Relaxed structures: La2SnS5

Films of La2SnS5 with (100) faces were cut to different thicknesses. Each has the bulk's composition, and bare surfaces. Indices refer to the conventional cell of the ordered crystal (Pbam). The in-plane lattice was held at the bulk's, and all atoms relaxed.

The (100) surface of La2SnS5 (Pbam), 4.0 Å film, relaxed in PBE (VASP):
8
Lattice="11.3643 0 0 0 4.045 0 0 0 16.0209" pbc="T T F"
S 9.261 0 6.432
S 1.128 2.022 6.647
La 7.903 2.022 7.76
Sn 0 0 8.01
S 5.682 0 8.01
La 3.462 2.022 8.261
S 10.236 2.022 9.374
S 2.103 0 9.589

The (100) surface of La2SnS5 (Pbam), 7.9 Å film, relaxed in PBE (VASP):
16
Lattice="11.3643 0 0 0 4.045 0 0 0 19.9927" pbc="T T F"
S 1.009 2.022 6.604
S 9.07 0 6.954
S 5.597 0 7.346
La 3.67 2.022 7.826
Sn 11.34 0 7.955
La 7.639 2.022 8.388
S 2.198 0 9.386
S 10.616 2.022 9.598
S 4.934 2.022 10.395
S 7.88 0 10.607
La 1.957 2.022 11.605
Sn 5.658 0 12.038
La 9.352 2.022 12.167
S 11.28 0 12.647
S 3.388 0 13.039
S 6.691 2.022 13.388

The (100) surface of La2SnS5 (Pbam), 11.9 Å film, relaxed in PBE (VASP):
24
Lattice="11.3643 0 0 0 4.045 0 0 0 23.9645" pbc="T T F"
S 1.041 2.022 6.559
S 9.026 0 6.936
S 5.652 0 7.451
La 3.688 2.022 7.781
Sn 11.32 0 7.916
La 7.715 2.022 8.459
S 2.282 0 9.318
S 10.632 2.022 9.528
S 4.886 2.022 10.477
S 7.925 0 10.774
La 1.906 2.022 11.51
S 0 0 11.982
Sn 5.682 0 11.982
La 9.459 2.022 12.454
S 3.44 0 13.191
S 6.478 2.022 13.488
S 0.732 2.022 14.436
S 9.082 0 14.647
La 3.65 2.022 15.506
Sn 0.044 0 16.049
La 7.677 2.022 16.183
S 5.712 0 16.513
S 2.338 0 17.028
S 10.324 2.022 17.406
